Hexagonal LaZnGa from first principles

This crystal was modelled from LaZnIn (P63/mmc) by relaxing it anew from a structure of space group P63mc, then replacing In by Ga.

We optimised the atoms and lattice with plane-wave PBEsol in VASP, keeping the symmetry. We then ran the hybrid HSE06 (VASP) on the result. For comparison we relaxed it with the machine-learned potential PET-MAD-S 1.6.

Computing times, on virtual CPUs of a shared AMD EPYC server
Method | k-points | One run
PBEsol (VASP) | 9×9×5 | 3.7 min on 1 CPU
rMS-RPBEl (VASP) | 9×9×5 | 5 min on 2 CPUs
HSE06 (VASP) | 8×8×4 | 14 min on 16 CPUs
RPA@r2SCAN (VASP) | n/a | 3.3 h on 16 CPUs
PET-MAD-S 1.6 | n/a | under 1 s on 1 CPU
One run is the wall time to compute the 6-atom cell from scratch, at fixed geometry with those k-points, plus any analysis of its bands, orbitals and charges, which differs between methods. HSE06 (VASP) takes its exact exchange from every second k-point along each axis. The RPA's time for a cell covers about twenty starts of its program, on the primitive cell and several k-meshes, which count as one run.

HSE06 tends to make a metal's bands too wide and its moments too large, so a GGA is often nearer to measurement. The density of states is a broadened average over interpolated bands, and can be 20% or more from the value at the Fermi level itself.

The crystal is hexagonal (P63mc). Its primitive cell in extended XYZ format, in Å:
6
Lattice="4.5117 0 0 -2.2559 3.9073 0 0 0 7.5676" pbc="T T T"
Zn 0 2.605 1.607
Zn 2.256 1.302 5.391
Ga 0 2.605 5.854
Ga 2.256 1.302 2.07
La 0 0 7.509
La 0 0 3.725

Property | PBEsol | HSE06 | PET-MAD-S 1.6
Formation energy (eV/atom) | −0.552 | n/a | −0.638
Volume per atom (Å³) | 22.23 | n/a | 23.28
Bulk modulus (GPa) | n/a | n/a | 59
Density of states at E_F (states/eV per atom) | 0.18 | 0.10 | n/a

It has no band gap in PBEsol. It has none in HSE06 either. r2SCAN in the program GPAW has no result, as it didn't converge within the allowed steps.

At 0 K, PET-MAD-S 1.6 finds no imaginary vibration in a supercell of 48 atoms. The RPA's numerical error is about 5 meV per atom in a crystal with a clear gap and 15 in one without, or at times three times that, so it doesn't resolve smaller differences. In RPA@r2SCAN (VASP), at the PBEsol geometry and so with some strain energy, this crystal's formation energy from the elements is −0.582 eV/atom.